Relaxed structures: MnCoNi2

Films of MnCoNi2 with (100) faces were cut to different thicknesses. Each has the bulk's composition, and bare surfaces. Indices refer to the conventional cell of the ordered crystal (I4/mmm). On the tetragonal axes of the simpler crystal in which Mn and Co aren't told apart, (100) is of the type {110}. The in-plane lattice was held at the bulk's, and all atoms relaxed.

The (100) surface of MnCoNi2 (I4/mmm), 3.5 Å film, spin-polarized, relaxed in PBEsol:
8
Lattice="3.4577 0 0 0 7.1113 0 0 0 14.7284" pbc="T T F"
Mn 1.729 3.556 6.155
Ni 0 1.573 6.586
Ni 0 5.538 6.586
Co 1.729 0 6.831
Co 0 3.556 7.898
Ni 1.729 1.982 8.142
Ni 1.729 5.129 8.142
Mn 0 0 8.574

The (100) surface of MnCoNi2 (I4/mmm), 5.2 Å film, spin-polarized, relaxed in PBEsol:
12
Lattice="3.4577 0 0 0 7.1113 0 0 0 16.4569" pbc="T T F"
Mn 1.729 3.556 6.426
Co 1.729 0 6.509
Ni 0 1.712 6.549
Ni 0 5.399 6.549
Mn 0 0 8.228
Ni 1.729 1.768 8.228
Co 0 3.556 8.228
Ni 1.729 5.343 8.228
Co 1.729 0 9.948
Ni 0 1.712 9.908
Ni 0 5.399 9.908
Mn 1.729 3.556 10.03

The (100) surface of MnCoNi2 (I4/mmm), 6.9 Å film, spin-polarized, relaxed in PBEsol:
16
Lattice="3.4577 0 0 0 7.1113 0 0 0 18.1853" pbc="T T F"
Mn 1.729 3.556 6.383
Co 1.729 0 6.562
Ni 0 1.682 6.556
Ni 0 5.429 6.556
Co 0 3.556 8.145
Ni 1.729 1.771 8.221
Ni 1.729 5.34 8.221
Mn 0 0 8.29
Mn 1.729 3.556 9.896
Co 1.729 0 10.04
Ni 0 1.785 9.964
Ni 0 5.326 9.964
Ni 1.729 1.873 11.629
Co 0 3.556 11.623
Ni 1.729 5.238 11.629
Mn 0 0 11.802
